Relaxed structures: KBa2SbO

In KBa2SbO, every K atom was replaced by Na or Rb. Each began in the structure of KBa2SbO, and the atoms and the lattice relaxed within its symmetry.

KBa2SbO (P4/mmm), relaxed in PBEsol (Quantum ESPRESSO):
{"group": "P4/mmm", "cell": {"a": 5.353, "c": 5.198}, "sites": [["Ba", "2e", 0, 0.5, 0.5], ["K", "1a", 0, 0, 0], ["O", "1b", 0, 0, 0.5], ["Sb", "1c", 0.5, 0.5, 0]]}

KBa2SbO (P4/mmm), relaxed in LDA (VASP):
{"group": "P4/mmm", "cell": {"a": 5.275, "c": 5.145}, "sites": [["Ba", "2e", 0, 0.5, 0.5], ["K", "1a", 0, 0, 0], ["O", "1b", 0, 0, 0.5], ["Sb", "1c", 0.5, 0.5, 0]]}

KBa2SbO (P4/mmm), relaxed in MS1 (VASP):
{"group": "P4/mmm", "cell": {"a": 5.424, "c": 5.309}, "sites": [["Ba", "2e", 0, 0.5, 0.5], ["K", "1a", 0, 0, 0], ["O", "1b", 0, 0, 0.5], ["Sb", "1c", 0.5, 0.5, 0]]}

KBa2SbO (P4/mmm), relaxed in SCAN (VASP):
{"group": "P4/mmm", "cell": {"a": 5.398, "c": 5.259}, "sites": [["Ba", "2e", 0, 0.5, 0.5], ["K", "1a", 0, 0, 0], ["O", "1b", 0, 0, 0.5], ["Sb", "1c", 0.5, 0.5, 0]]}

KBa2SbO (P4/mmm), relaxed in ωB97X (VASP):
{"group": "P4/mmm", "cell": {"a": 5.452, "c": 5.285}, "sites": [["Ba", "2e", 0, 0.5, 0.5], ["K", "1a", 0, 0, 0], ["O", "1b", 0, 0, 0.5], ["Sb", "1c", 0.5, 0.5, 0]]}

NaBa2SbO (P4/mmm), relaxed in PBEsol (Quantum ESPRESSO):
{"group": "P4/mmm", "cell": {"a": 5.352, "c": 4.863}, "sites": [["Ba", "2e", 0, 0.5, 0.5], ["Na", "1a", 0, 0, 0], ["O", "1b", 0, 0, 0.5], ["Sb", "1c", 0.5, 0.5, 0]]}

NaBa2SbO (P4/mmm), relaxed in LDA (VASP):
{"group": "P4/mmm", "cell": {"a": 5.276, "c": 4.804}, "sites": [["Ba", "2e", 0, 0.5, 0.5], ["Na", "1a", 0, 0, 0], ["O", "1b", 0, 0, 0.5], ["Sb", "1c", 0.5, 0.5, 0]]}

NaBa2SbO (P4/mmm), relaxed in MS1 (VASP):
{"group": "P4/mmm", "cell": {"a": 5.398, "c": 4.932}, "sites": [["Ba", "2e", 0, 0.5, 0.5], ["Na", "1a", 0, 0, 0], ["O", "1b", 0, 0, 0.5], ["Sb", "1c", 0.5, 0.5, 0]]}

NaBa2SbO (P4/mmm), relaxed in SCAN (VASP):
{"group": "P4/mmm", "cell": {"a": 5.394, "c": 4.913}, "sites": [["Ba", "2e", 0, 0.5, 0.5], ["Na", "1a", 0, 0, 0], ["O", "1b", 0, 0, 0.5], ["Sb", "1c", 0.5, 0.5, 0]]}

NaBa2SbO (P4/mmm), relaxed in ωB97X (VASP):
{"group": "P4/mmm", "cell": {"a": 5.453, "c": 4.948}, "sites": [["Ba", "2e", 0, 0.5, 0.5], ["Na", "1a", 0, 0, 0], ["O", "1b", 0, 0, 0.5], ["Sb", "1c", 0.5, 0.5, 0]]}

RbBa2SbO (P4/mmm), relaxed in PBEsol (Quantum ESPRESSO):
{"group": "P4/mmm", "cell": {"a": 5.378, "c": 5.364}, "sites": [["Ba", "2e", 0, 0.5, 0.5], ["O", "1b", 0, 0, 0.5], ["Rb", "1a", 0, 0, 0], ["Sb", "1c", 0.5, 0.5, 0]]}

RbBa2SbO (P4/mmm), relaxed in LDA (VASP):
{"group": "P4/mmm", "cell": {"a": 5.291, "c": 5.317}, "sites": [["Ba", "2e", 0, 0.5, 0.5], ["O", "1b", 0, 0, 0.5], ["Rb", "1a", 0, 0, 0], ["Sb", "1c", 0.5, 0.5, 0]]}

RbBa2SbO (P4/mmm), relaxed in MS1 (VASP):
{"group": "P4/mmm", "cell": {"a": 5.455, "c": 5.472}, "sites": [["Ba", "2e", 0, 0.5, 0.5], ["O", "1b", 0, 0, 0.5], ["Rb", "1a", 0, 0, 0], ["Sb", "1c", 0.5, 0.5, 0]]}

RbBa2SbO (P4/mmm), relaxed in SCAN (VASP):
{"group": "P4/mmm", "cell": {"a": 5.425, "c": 5.429}, "sites": [["Ba", "2e", 0, 0.5, 0.5], ["O", "1b", 0, 0, 0.5], ["Rb", "1a", 0, 0, 0], ["Sb", "1c", 0.5, 0.5, 0]]}

RbBa2SbO (P4/mmm), relaxed in ωB97X (VASP):
{"group": "P4/mmm", "cell": {"a": 5.491, "c": 5.465}, "sites": [["Ba", "2e", 0, 0.5, 0.5], ["O", "1b", 0, 0, 0.5], ["Rb", "1a", 0, 0, 0], ["Sb", "1c", 0.5, 0.5, 0]]}

RbBa2SbO (P4/mmm), held on the lattice of KBa2SbO, relaxed in HSE06 (VASP):
{"group": "P4/mmm", "cell": {"a": 5.396, "c": 5.273}, "sites": [["Ba", "2e", 0, 0.5, 0.5], ["O", "1b", 0, 0, 0.5], ["Rb", "1a", 0, 0, 0], ["Sb", "1c", 0.5, 0.5, 0]]}

RbBa2SbO (P4/mmm), held on the lattice of KBa2SbO, relaxed in PBEsol (Quantum ESPRESSO):
{"group": "P4/mmm", "cell": {"a": 5.353, "c": 5.198}, "sites": [["Ba", "2e", 0, 0.5, 0.5], ["O", "1b", 0, 0, 0.5], ["Rb", "1a", 0, 0, 0], ["Sb", "1c", 0.5, 0.5, 0]]}

RbBa2SbO (P4/mmm), held on the lattice of KBa2SbO, relaxed in r2SCAN (VASP):
{"group": "P4/mmm", "cell": {"a": 5.404, "c": 5.272}, "sites": [["Ba", "2e", 0, 0.5, 0.5], ["O", "1b", 0, 0, 0.5], ["Rb", "1a", 0, 0, 0], ["Sb", "1c", 0.5, 0.5, 0]]}

RbBa2SbO (P4/mmm), held on the lattice of KBa2SbO, relaxed in LDA (VASP):
{"group": "P4/mmm", "cell": {"a": 5.275, "c": 5.145}, "sites": [["Ba", "2e", 0, 0.5, 0.5], ["O", "1b", 0, 0, 0.5], ["Rb", "1a", 0, 0, 0], ["Sb", "1c", 0.5, 0.5, 0]]}

RbBa2SbO (P4/mmm), held on the lattice of KBa2SbO, relaxed in MS1 (VASP):
{"group": "P4/mmm", "cell": {"a": 5.424, "c": 5.309}, "sites": [["Ba", "2e", 0, 0.5, 0.5], ["O", "1b", 0, 0, 0.5], ["Rb", "1a", 0, 0, 0], ["Sb", "1c", 0.5, 0.5, 0]]}

RbBa2SbO (P4/mmm), held on the lattice of KBa2SbO, relaxed in SCAN (VASP):
{"group": "P4/mmm", "cell": {"a": 5.398, "c": 5.258}, "sites": [["Ba", "2e", 0, 0.5, 0.5], ["O", "1b", 0, 0, 0.5], ["Rb", "1a", 0, 0, 0], ["Sb", "1c", 0.5, 0.5, 0]]}

RbBa2SbO (P4/mmm), held on the lattice of KBa2SbO, relaxed in ωB97X (VASP):
{"group": "P4/mmm", "cell": {"a": 5.45, "c": 5.283}, "sites": [["Ba", "2e", 0, 0.5, 0.5], ["O", "1b", 0, 0, 0.5], ["Rb", "1a", 0, 0, 0], ["Sb", "1c", 0.5, 0.5, 0]]}
